Relaxed structures: MnNi3

One point defect at a time was put into MnNi3: Mn vacancy; Ni vacancy; N interstitial. The perfect cell has 32 atoms. Its lattice was held, and the atoms relaxed.

A neutral Mn vacancy in MnNi3 (Pm-3m), 32-atom cell, spin-polarized, relaxed in PBE (VASP):
{"group": "Pm-3m", "cell": {"a": 7.132}, "sites": [["Mn", "1b", 0.5, 0.5, 0.5], ["Mn", "3c", 0, 0.5, 0.5], ["Mn", "3d", 0, 0, 0.5], ["Ni", "12i", 0, 0.2458, 0.2458], ["Ni", "12j", 0.2489, 0.2489, 0.5]]}

A neutral Ni vacancy in MnNi3 (Pm-3m), 32-atom cell, spin-polarized, relaxed in PBE (VASP):
{"group": "P4/mmm", "cell": {"a": 7.132, "c": 7.132}, "sites": [["Mn", "4j", 0.2431, 0.2431, 0], ["Mn", "4k", 0.2514, 0.2514, 0.5], ["Ni", "1b", 0, 0, 0.5], ["Ni", "1c", 0.5, 0.5, 0], ["Ni", "1d", 0.5, 0.5, 0.5], ["Ni", "2e", 0, 0.5, 0.5], ["Ni", "2f", 0, 0.5, 0], ["Ni", "8s", 0, 0.2487, 0.2522], ["Ni", "8t", 0.25, 0.5, 0.248]]}

A neutral N interstitial in MnNi3 (Pm-3m), 32-atom cell, spin-polarized, relaxed in PBE (VASP):
{"group": "Pm-3m", "cell": {"a": 7.132}, "sites": [["Mn", "8g", 0.2551, 0.2551, 0.2551], ["N", "1a", 0, 0, 0], ["Ni", "6e", 0, 0, 0.2596], ["Ni", "6f", 0.2506, 0.5, 0.5], ["Ni", "12h", 0, 0.2517, 0.5]]}
